Computed properties of AuCoIn (P63/mmc)

This crystal was built from AuCuIn (P63/mmc; itself made from Cu2In by substitution) by replacing Cu by Ni, then replacing Ni by Co.

We optimised the atoms and lattice with plane-wave PBEsol in VASP, keeping the symmetry. We then ran RPBE (GPAW) on the result. For comparison we relaxed it with the machine-learned potential SevenNet-l3i5.

Computing times, on virtual CPUs of a shared server
Method | k-points | One run
PBEsol (VASP) | 10×10×7 | not given
RPBE (GPAW) | 10×10×7 | 5.6 min on 2 CPUs
SevenNet-l3i5 | n/a | under 1 s on 1 CPU
One run is the wall time to compute the 6-atom cell from scratch, at fixed geometry with those k-points, plus any analysis of its bands, orbitals and charges, which differs between methods.

A machine-learned potential finds that this structure, once disturbed, distorts and gains at least 31 meV per atom. The density of states is a broadened average over interpolated bands, and can be 20% or more from the value at the Fermi level itself. Bulk AuCoIn was computed with parallel spins. At its relaxed geometry under PBEsol, the lower of two antiparallel starts ends within 15 meV per magnetic atom, so the true order is left open.

Property | PBEsol | SevenNet-l3i5 | RPBE
Formation energy (eV/atom) | 0.125 | 0.141 | n/a
Spin moment per atom (μB) | 0.23 | n/a | 0.28
Volume per atom (Å³) | 15.66 | 16.55 | n/a
Bulk modulus (GPa) | n/a | 129 | n/a
Density of states at E_F (states/eV per atom) | 0.96 | n/a | 0.96

It has no band gap in PBEsol, and the states at the Fermi level are mainly Co d.

At 0 K, SevenNet-l3i5 finds it unstable, with imaginary vibration at the zone centre (down to 55i cm⁻¹). In PBEsol it is unstable against its elements.

data_AuCoIn
_symmetry_space_group_name_H-M 'P63/mmc'
_symmetry_Int_Tables_number 194
_cell_length_a 4.448
_cell_length_b 4.448
_cell_length_c 5.485
_cell_angle_alpha 90
_cell_angle_beta 90
_cell_angle_gamma 120
loop_
_atom_site_label
_atom_site_fract_x
_atom_site_fract_y
_atom_site_fract_z
Co1 0.6667 0.3333 0.25
In1 0.3333 0.6667 0.25
Au1 0 0 0